Relaxed structures: UIrAl

In UIrAl, every U atom was replaced by Y, Zr, La or Lu. Each began in the structure of UIrAl, and the atoms and the lattice relaxed within its symmetry.

LuIrAl (P-62m), held on the lattice of UIrAl, relaxed in PBEsol:
{"group": "P-62m", "cell": {"a": 6.795, "c": 4.085}, "sites": [["Al", "3f", 0, 0.2417, 0], ["Ir", "1b", 0, 0, 0.5], ["Ir", "2c", "1/3", "2/3", 0], ["Lu", "3g", 0, 0.5868, 0.5]]}
